Zr2Pd2AlSb (I-42d)

The starting structure is a calculated one from the Open Quantum Materials Database.

The geometry is from PBEsol (our DFT code, 420 eV cutoff) under symmetry constraints. Single-point runs followed with the hybrid HSE06 (our DFT code) and the hybrid HISS+SOC (our DFT code). Values from the machine-learned potential SevenNet-l3i5 follow a separate relaxation.

Computing times, on virtual CPUs of a shared AMD EPYC server
Method | k-points | One run
PBEsol (our DFT code) | 6×6×6 | 80 s on 1 CPU
r2SCAN (our DFT code) | 6×6×6 | 56 s on 1 CPU
mTASK (VASP) | 6×6×6 | not given
HSE06 (our DFT code) | 3×3×3 | 64 s on 2 CPUs
HISS+SOC (our DFT code) | 3×3×3 | 3.3 min on 6 CPUs
SevenNet-l3i5 | n/a | under 1 s on 1 CPU
One run is the wall time to compute the 12-atom cell from scratch, at fixed geometry with those k-points, plus any analysis of its bands, orbitals and charges, which differs between methods. Semilocal runs correct the energies, forces and stresses of HSE06 (our DFT code) and HISS+SOC (our DFT code) for a coarse k-mesh, and a single run's time leaves them out.

HISS is a doubly range-separated hybrid on PBE, with exact exchange only at middle range. The HSE06 k-mesh is coarse, which can put its gap about 0.1 eV off.

The crystal is tetragonal, I-42d (No. 122), with a = 6.233 Å, c = 12.466 Å. Its sites are Al 4a (0, 0, 0); Zr 8c (0, 0, 0.2461); Pd 8d (1/4, 0.258, 0.3750); Sb 4b (0, 0, 1/2).

Property | Method and value
Band gap (eV) | PBEsol gives 0.51, HSE06 gives 0.82, HISS+SOC gives 0.77
Formation energy (eV/atom) | PBEsol gives −0.788, SevenNet-l3i5 gives −0.788
Volume per atom (Å³) | PBEsol gives 20.18, SevenNet-l3i5 gives 21.04
Bulk modulus (GPa) | PBEsol gives 131, SevenNet-l3i5 gives 126
Harmonic-mean electron mass (m_e) | HISS+SOC gives 0.488
Harmonic-mean hole mass (m_e) | PBEsol gives 0.55, HISS+SOC gives 0.64
Shear modulus (GPa) | PBEsol gives 59, SevenNet-l3i5 gives 36
Debye temperature from elasticity (K) | PBEsol gives 344, SevenNet-l3i5 gives 274
Highest TO phonon at Γ (cm⁻¹) | PBEsol gives 293, SevenNet-l3i5 gives 257

In PBEsol the gap is indirect; the conduction edge is mainly Zr d and Pd d.

At 0 K, PBEsol finds no imaginary vibration at the zone centre.